Relaxed structures: In3Ga3P5As

One point defect at a time was put into In3Ga3P5As: In-on-P antisite (site 4 of 5); As-on-Ga antisite (site 1 of 3); In vacancy (next to 4 P). The perfect cell has 36 atoms. Its lattice was held, and the atoms relaxed.

A neutral As-on-Ga antisite (site 1 of 3) in In3Ga3P5As (P3m1), 36-atom cell, relaxed in PBE (VASP):
{"group": "P31m", "cell": {"a": 7.062, "c": 20.08}, "sites": [["As", "1a", 0, 0, 0.9857], ["As", "3c", 0, 0.6658, 0.4613], ["Ga", "2b", "1/3", "2/3", 0.9903], ["Ga", "3c", 0, 0.3322, 0.6797], ["Ga", "3c", 0, 0.6637, 0.8354], ["In", "1a", 0, 0, 0.5142], ["In", "2b", "1/3", "2/3", 0.5153], ["In", "3c", 0, 0.3346, 0.1546], ["In", "3c", 0, 0.6656, 0.3294], ["P", "1a", 0, 0, 0.1065], ["P", "1a", 0, 0, 0.6422], ["P", "2b", "1/3", "2/3", 0.1086], ["P", "2b", "1/3", "2/3", 0.6433], ["P", "3c", 0, 0.3316, 0.7987], ["P", "3c", 0, 0.332, 0.2823], ["P", "3c", 0, 0.6429, 0.9539]]}

A neutral In vacancy (next to 4 P) in In3Ga3P5As (P3m1), 36-atom cell, relaxed in PBE (VASP):
{"group": "P31m", "cell": {"a": 7.062, "c": 20.08}, "sites": [["As", "3c", 0, 0.3328, 0.4577], ["Ga", "1a", 0, 0, 0.6811], ["Ga", "2b", "1/3", "2/3", 0.6809], ["Ga", "3c", 0, 0.3344, 0.8378], ["Ga", "3c", 0, 0.6698, 0.9958], ["In", "2b", "1/3", "2/3", 0.1505], ["In", "3c", 0, 0.3177, 0.322], ["In", "3c", 0, 0.6669, 0.5148], ["P", "1a", 0, 0, 0.2645], ["P", "1a", 0, 0, 0.8006], ["P", "2b", "1/3", "2/3", 0.2806], ["P", "2b", "1/3", "2/3", 0.8], ["P", "3c", 0, 0.3347, 0.9568], ["P", "3c", 0, 0.6666, 0.6434], ["P", "3c", 0, 0.7086, 0.1134]]}
